NaLi5ZnGa2 (Cm)

This crystal was built from Na6ZnSn2 (C2/m) by replacing Sn by Ga, then replacing 83.3% of the Na by Li in an ordered pattern.

Method
The geometry is from PBEsol (GPAW, 500 eV cutoff) under symmetry constraints.

Computing times, on virtual CPUs of a shared server
Method | k-points | One run
PBEsol (GPAW) | 7×7×3 | 2.6 min on 2 CPUs
r2SCAN+D3(BJ) (VASP) | 7×7×3 | not given
One run is the wall time to compute the 9-atom cell from scratch, at fixed geometry with those k-points, plus any analysis of its bands, orbitals and charges, which differs between methods.

The density of states is a broadened average over interpolated bands, and can be 20% or more from the value at the Fermi level itself.

Properties
Property | PBEsol
Formation energy (eV/atom) | −0.116
Volume per atom (Å³) | 18.89
Density of states within 0.4 eV of E_F (states/eV per atom) | 0.38

It has no band gap in PBEsol.

Stability
The machine-learned potential PET-OMat-S relaxes the crystal into a higher symmetry, or very nearly so. Its PBEsol energy of mixing from Na6ZnGa2 and Li6ZnGa2 in the C2/m structure is +15 meV/atom.

Structure
data_NaLi5ZnGa2
_symmetry_space_group_name_H-M 'Cm'
_symmetry_Int_Tables_number 8
_cell_length_a 7.943
_cell_length_b 4.629
_cell_length_c 9.675
_cell_angle_alpha 90
_cell_angle_beta 107.06
_cell_angle_gamma 90
loop_
_atom_site_label
_atom_site_fract_x
_atom_site_fract_y
_atom_site_fract_z
Li1 0.5999 0 0.7852
Li2 0.8011 0 0.4064
Li3 0.6972 0 0.1003
Na1 0.1941 0 0.5735
Li4 0.4077 0 0.2379
Li5 0.3064 0 0.9136
Zn1 0.998 0 0.9942
Ga1 0.9179 0 0.7351
Ga2 0.0778 0 0.2537